Relaxed structures: Nb9Pd26Ge

A second Ge atom was put on Pd sites at different distances from the first, in Ge-doped NbPd3. All runs used one cell of 36 atoms, in which the atoms and the lattice relaxed.

Nb9Pd26Ge (I4/mmm), relaxed in r2SCAN:
{"group": "I4/mmm", "cell": {"a": 11.7, "c": 8.039}, "sites": [["Ge", "2b", 0, 0, 0.5], ["Nb", "2a", 0, 0, 0], ["Nb", "8h", 0.1689, 0.1689, 0.5], ["Nb", "8i", 0, 0.3334, 0], ["Pd", "4d", 0, 0.5, 0.25], ["Pd", "8h", 0.1665, 0.1665, 0], ["Pd", "8j", 0, 0.3344, 0.5], ["Pd", "16k", 0.1668, 0.3332, 0.25], ["Pd", "16n", 0, 0.1671, 0.2487]]}

Nb9Pd26Ge (I4/mmm), relaxed in PBEsol:
{"group": "I4/mmm", "cell": {"a": 11.632, "c": 7.975}, "sites": [["Ge", "2b", 0, 0, 0.5], ["Nb", "2a", 0, 0, 0], ["Nb", "8h", 0.1692, 0.1692, 0.5], ["Nb", "8i", 0, 0.3335, 0], ["Pd", "4d", 0, 0.5, 0.25], ["Pd", "8h", 0.1663, 0.1663, 0], ["Pd", "8j", 0, 0.3342, 0.5], ["Pd", "16k", 0.1667, 0.3333, 0.25], ["Pd", "16n", 0, 0.167, 0.2492]]}

Nb9Pd26Ge (I4/mmm), relaxed in r2SCAN+rVV10:
{"group": "I4/mmm", "cell": {"a": 11.66, "c": 8.008}, "sites": [["Ge", "2b", 0, 0, 0.5], ["Nb", "2a", 0, 0, 0], ["Nb", "8h", 0.1689, 0.1689, 0.5], ["Nb", "8i", 0, 0.3333, 0], ["Pd", "4d", 0, 0.5, 0.25], ["Pd", "8h", 0.1665, 0.1665, 0], ["Pd", "8j", 0, 0.3344, 0.5], ["Pd", "16k", 0.1667, 0.3333, 0.25], ["Pd", "16n", 0, 0.1671, 0.2488]]}

Nb9Pd25Ge2 (Cm), close pair, relaxed in r2SCAN:
{"group": "Cm", "cell": {"a": 14.282, "b": 11.538, "c": 8.098, "beta": 124.12}, "sites": [["Ge", "2a", 0.0098, 0, 0.5198], ["Ge", "2a", 0.3175, 0.5, 0.0533], ["Nb", "2a", 0.0128, 0, 0.0079], ["Nb", "2a", 0.1525, 0.5, 0.6396], ["Nb", "2a", 0.3339, 0, 0.3368], ["Nb", "4b", 0.1724, 0.1702, 0.6729], ["Nb", "4b", 0.3373, 0.3408, 0.3359], ["Nb", "4b", 0.497, 0.1683, 0.9977], ["Pd", "2a", 0.162, 0.5, 0.1591], ["Pd", "2a", 0.1707, 0, 0.9236], ["Pd", "2a", 0.1712, 0, 0.4191], ["Pd", "2a", 0.3291, 0.5, 0.5832], ["Pd", "2a", 0.3341, 0, 0.8337], ["Pd", "2a", 0.4962, 0, 0.2443], ["Pd", "2a", 0.4964, 0, 0.7453], ["Pd", "4b", 0.0005, 0.1612, 0.2494], ["Pd", "4b", 0.0013, 0.1662, 0.7566], ["Pd", "4b", 0.1648, 0.3334, 0.4139], ["Pd", "4b", 0.1652, 0.3357, 0.9135], ["Pd", "4b", 0.1687, 0.1698, 0.1681], ["Pd", "4b", 0.3332, 0.1717, 0.5836], ["Pd", "4b", 0.3342, 0.3423, 0.8416], ["Pd", "4b", 0.3343, 0.1697, 0.0861], ["Pd", "4b", 0.4979, 0.1694, 0.4979]]}

Nb9Pd25Ge2 (Cm), close pair, relaxed in PBEsol:
{"group": "Cm", "cell": {"a": 14.175, "b": 11.494, "c": 8.03, "beta": 124.13}, "sites": [["Ge", "2a", 0.0083, 0, 0.5179], ["Ge", "2a", 0.3203, 0.5, 0.0574], ["Nb", "2a", 0.0114, 0, 0.006], ["Nb", "2a", 0.1536, 0.5, 0.6418], ["Nb", "2a", 0.334, 0, 0.3365], ["Nb", "4b", 0.1721, 0.1701, 0.6724], ["Nb", "4b", 0.3361, 0.3386, 0.3358], ["Nb", "4b", 0.4976, 0.1678, 0.9981], ["Pd", "2a", 0.1634, 0.5, 0.161], ["Pd", "2a", 0.1702, 0, 0.9226], ["Pd", "2a", 0.1703, 0, 0.4188], ["Pd", "2a", 0.3296, 0.5, 0.5837], ["Pd", "2a", 0.3339, 0, 0.8334], ["Pd", "2a", 0.4967, 0, 0.245], ["Pd", "2a", 0.4971, 0, 0.7464], ["Pd", "4b", 0.0012, 0.1666, 0.7558], ["Pd", "4b", 0.165, 0.3332, 0.4139], ["Pd", "4b", 0.1658, 0.3358, 0.9143], ["Pd", "4b", 0.1683, 0.1692, 0.1679], ["Pd", "4b", 0.3332, 0.171, 0.5832], ["Pd", "4b", 0.334, 0.3412, 0.8401], ["Pd", "4b", 0.3341, 0.1694, 0.0855], ["Pd", "4b", 0.4984, 0.1692, 0.4983], ["Pd", "4b", 0.4999, 0.3386, 0.2495]]}

Nb9Pd25Ge2 (Cm), close pair, relaxed in r2SCAN+rVV10:
{"group": "Cm", "cell": {"a": 14.231, "b": 11.5, "c": 8.067, "beta": 124.13}, "sites": [["Ge", "2a", 0.0096, 0, 0.5195], ["Ge", "2a", 0.3183, 0.5, 0.0542], ["Nb", "2a", 0.0124, 0, 0.0075], ["Nb", "2a", 0.1528, 0.5, 0.6403], ["Nb", "2a", 0.3338, 0, 0.3366], ["Nb", "4b", 0.1724, 0.1702, 0.6728], ["Nb", "4b", 0.337, 0.3406, 0.3359], ["Nb", "4b", 0.4971, 0.1683, 0.9978], ["Pd", "2a", 0.1622, 0.5, 0.1595], ["Pd", "2a", 0.1706, 0, 0.9233], ["Pd", "2a", 0.171, 0, 0.4192], ["Pd", "2a", 0.3293, 0.5, 0.5836], ["Pd", "2a", 0.3342, 0, 0.8337], ["Pd", "2a", 0.4963, 0, 0.2444], ["Pd", "2a", 0.4965, 0, 0.7455], ["Pd", "4b", 0.0004, 0.1612, 0.2495], ["Pd", "4b", 0.0013, 0.1662, 0.7562], ["Pd", "4b", 0.1648, 0.3334, 0.4139], ["Pd", "4b", 0.1653, 0.3358, 0.9137], ["Pd", "4b", 0.1686, 0.1698, 0.168], ["Pd", "4b", 0.3332, 0.1716, 0.5835], ["Pd", "4b", 0.3342, 0.3419, 0.8413], ["Pd", "4b", 0.3342, 0.1697, 0.086], ["Pd", "4b", 0.498, 0.1693, 0.4979]]}

Nb9Pd25Ge2 (Immm), middle pair, relaxed in r2SCAN:
{"group": "Immm", "cell": {"a": 8.068, "b": 11.658, "c": 11.716}, "sites": [["Ge", "4j", 0, 0.5, 0.3326], ["Nb", "2c", 0, 0, 0.5], ["Nb", "4h", 0, 0.3335, 0.5], ["Nb", "4i", 0, 0, 0.1683], ["Nb", "8l", 0, 0.3312, 0.1644], ["Pd", "2d", 0, 0.5, 0], ["Pd", "4e", 0.2435, 0, 0], ["Pd", "4g", 0, 0.1665, 0], ["Pd", "8l", 0, 0.1656, 0.3326], ["Pd", "8m", 0.2488, 0, 0.3344], ["Pd", "8n", 0.2491, 0.1678, 0.5], ["Pd", "16o", 0.2487, 0.1669, 0.1664]]}

Nb9Pd25Ge2 (Immm), middle pair, relaxed in PBEsol:
{"group": "Immm", "cell": {"a": 7.998, "b": 11.595, "c": 11.651}, "sites": [["Ge", "4j", 0, 0.5, 0.3325], ["Nb", "2c", 0, 0, 0.5], ["Nb", "4h", 0, 0.3326, 0.5], ["Nb", "4i", 0, 0, 0.1683], ["Nb", "8l", 0, 0.3309, 0.164], ["Pd", "2d", 0, 0.5, 0], ["Pd", "4e", 0.2444, 0, 0], ["Pd", "4g", 0, 0.1662, 0], ["Pd", "8l", 0, 0.1657, 0.3326], ["Pd", "8m", 0.2492, 0, 0.3344], ["Pd", "8n", 0.2491, 0.1678, 0.5], ["Pd", "16o", 0.2492, 0.1667, 0.1665]]}

Nb9Pd25Ge2 (Immm), middle pair, relaxed in r2SCAN+rVV10:
{"group": "Immm", "cell": {"a": 8.037, "b": 11.614, "c": 11.68}, "sites": [["Ge", "4j", 0, 0.5, 0.1675], ["Nb", "2a", 0, 0, 0], ["Nb", "4g", 0, 0.3334, 0], ["Nb", "4i", 0, 0, 0.3317], ["Nb", "8l", 0, 0.3312, 0.3356], ["Pd", "2b", 0, 0.5, 0.5], ["Pd", "4f", 0.2433, 0, 0.5], ["Pd", "4h", 0, 0.1666, 0.5], ["Pd", "8l", 0, 0.1656, 0.1674], ["Pd", "8m", 0.2488, 0, 0.1655], ["Pd", "8n", 0.249, 0.1678, 0], ["Pd", "16o", 0.2488, 0.1667, 0.3335]]}

Nb9Pd25Ge2 (C2), far pair, relaxed in r2SCAN:
{"group": "C2", "cell": {"a": 8.103, "b": 16.507, "c": 9.187, "beta": 116.09}, "sites": [["Ge", "2a", 0, 0.499, 0], ["Ge", "2b", 0, 0.4169, 0.5], ["Nb", "2a", 0, 0.0009, 0], ["Nb", "2a", 0, 0.3317, 0], ["Nb", "2a", 0, 0.6685, 0], ["Nb", "4c", 0.1569, 0.83, 0.3274], ["Nb", "4c", 0.1665, 0.1669, 0.3328], ["Nb", "4c", 0.1711, 0.503, 0.3291], ["Pd", "2a", 0, 0.1666, 0], ["Pd", "2a", 0, 0.8338, 0], ["Pd", "2b", 0, 0.0839, 0.5], ["Pd", "2b", 0, 0.2521, 0.5], ["Pd", "2b", 0, 0.5793, 0.5], ["Pd", "2b", 0, 0.749, 0.5], ["Pd", "2b", 0, 0.9169, 0.5], ["Pd", "4c", 0.1608, 0.0836, 0.8313], ["Pd", "4c", 0.1641, 0.336, 0.3391], ["Pd", "4c", 0.165, 0.9164, 0.8343], ["Pd", "4c", 0.167, 0.6668, 0.3349], ["Pd", "4c", 0.1672, 0.2496, 0.8347], ["Pd", "4c", 0.1676, 0.7506, 0.8327], ["Pd", "4c", 0.1683, 0.4158, 0.8276], ["Pd", "4c", 0.1692, 0.5839, 0.8339], ["Pd", "4c", 0.171, 0.998, 0.3366]]}

Nb9Pd25Ge2 (C2), far pair, relaxed in PBEsol:
{"group": "C2", "cell": {"a": 8.034, "b": 16.415, "c": 9.131, "beta": 116.03}, "sites": [["Ge", "2a", 0, 0.4991, 0], ["Ge", "2b", 0, 0.4167, 0.5], ["Nb", "2a", 0, 0.0008, 0], ["Nb", "2a", 0, 0.3315, 0], ["Nb", "2a", 0, 0.6686, 0], ["Nb", "4c", 0.1569, 0.8301, 0.3276], ["Nb", "4c", 0.1666, 0.1669, 0.3329], ["Nb", "4c", 0.1714, 0.5029, 0.3298], ["Pd", "2a", 0, 0.1666, 0], ["Pd", "2a", 0, 0.8339, 0], ["Pd", "2b", 0, 0.084, 0.5], ["Pd", "2b", 0, 0.2521, 0.5], ["Pd", "2b", 0, 0.5795, 0.5], ["Pd", "2b", 0, 0.749, 0.5], ["Pd", "2b", 0, 0.9168, 0.5], ["Pd", "4c", 0.1615, 0.0837, 0.8315], ["Pd", "4c", 0.1645, 0.3358, 0.3386], ["Pd", "4c", 0.1655, 0.9165, 0.8344], ["Pd", "4c", 0.1669, 0.2497, 0.8344], ["Pd", "4c", 0.1669, 0.6667, 0.3346], ["Pd", "4c", 0.1675, 0.7506, 0.8328], ["Pd", "4c", 0.1679, 0.4159, 0.8277], ["Pd", "4c", 0.1689, 0.5838, 0.8336], ["Pd", "4c", 0.1703, 0.9982, 0.3362]]}

Nb9Pd25Ge2 (C2), far pair, relaxed in r2SCAN+rVV10:
{"group": "C2", "cell": {"a": 8.071, "b": 16.45, "c": 9.154, "beta": 116.08}, "sites": [["Ge", "2a", 0, 0.499, 0], ["Ge", "2b", 0, 0.4168, 0.5], ["Nb", "2a", 0, 0.0009, 0], ["Nb", "2a", 0, 0.3317, 0], ["Nb", "2a", 0, 0.6685, 0], ["Nb", "4c", 0.157, 0.8301, 0.3274], ["Nb", "4c", 0.1666, 0.1669, 0.3329], ["Nb", "4c", 0.1711, 0.5029, 0.3294], ["Pd", "2a", 0, 0.1666, 0], ["Pd", "2a", 0, 0.8339, 0], ["Pd", "2b", 0, 0.0839, 0.5], ["Pd", "2b", 0, 0.2521, 0.5], ["Pd", "2b", 0, 0.5793, 0.5], ["Pd", "2b", 0, 0.7489, 0.5], ["Pd", "2b", 0, 0.9168, 0.5], ["Pd", "4c", 0.1612, 0.0836, 0.8314], ["Pd", "4c", 0.1641, 0.3359, 0.339], ["Pd", "4c", 0.1652, 0.9165, 0.8344], ["Pd", "4c", 0.167, 0.6668, 0.3348], ["Pd", "4c", 0.1671, 0.2496, 0.8346], ["Pd", "4c", 0.1676, 0.7506, 0.8327], ["Pd", "4c", 0.1682, 0.4158, 0.8276], ["Pd", "4c", 0.1691, 0.5839, 0.8339], ["Pd", "4c", 0.1707, 0.9981, 0.3363]]}

NbPd3 (I4/mmm), relaxed in r2SCAN+rVV10:
{"group": "I4/mmm", "cell": {"a": 3.887, "c": 7.996}, "sites": [["Nb", "2a", 0, 0, 0], ["Pd", "2b", 0, 0, 0.5], ["Pd", "4d", 0, 0.5, 0.25]]}
